Trigonal Hf4S7Se from first principles

Hf4S7Se was derived from Mo4S7Se (P3m1; itself made from MoS2 by substitution) by replacing Mo by Hf.

VASP relaxed the cell in PBE+D3(BJ), with PBE PAW potentials (S, Se, Hf_pv), a 450 eV cutoff, Gaussian smearing of 0.1 eV.

Computing times, on virtual CPUs of a shared server
Method | k-points | One run
PBE+D3(BJ) (VASP) | 12×12×2 | 3.3 min on 2 CPUs
One run is the wall time to compute the 12-atom cell from scratch, at fixed geometry with those k-points, plus any analysis of its bands, orbitals and charges, which differs between methods.

The density of states is a broadened average over interpolated bands, and can be 20% or more from the value at the Fermi level itself. The formation energy's elemental references include the S8 molecule.

data_Hf4S7Se
_symmetry_space_group_name_H-M 'P3m1'
_symmetry_Int_Tables_number 156
_cell_length_a 3.517
_cell_length_b 3.517
_cell_length_c 24.338
_cell_angle_alpha 90
_cell_angle_beta 90
_cell_angle_gamma 120
loop_
_atom_site_label
_atom_site_fract_x
_atom_site_fract_y
_atom_site_fract_z
S1 0.3333 0.6667 0.3075
S2 0 0 0.1875
S3 0 0 0.0595
S4 0.3333 0.6667 0.8117
S5 0 0 0.6919
S6 0.3333 0.6667 0.9397
S7 0 0 0.5639
Se1 0.3333 0.6667 0.4415
Hf1 0.3333 0.6667 0.1235
Hf2 0 0 0.3697
Hf3 0.3333 0.6667 0.6279
Hf4 0 0 0.8757

Method | Formation energy (eV/atom) | Volume per atom (Å³) | Density of states within 0.4 eV of E_F (states/eV per atom)
PBE+D3(BJ) | −1.439 | 21.73 | 0.19

It has no band gap in PBE+D3(BJ), and the states at the Fermi level are mainly S p and Hf d.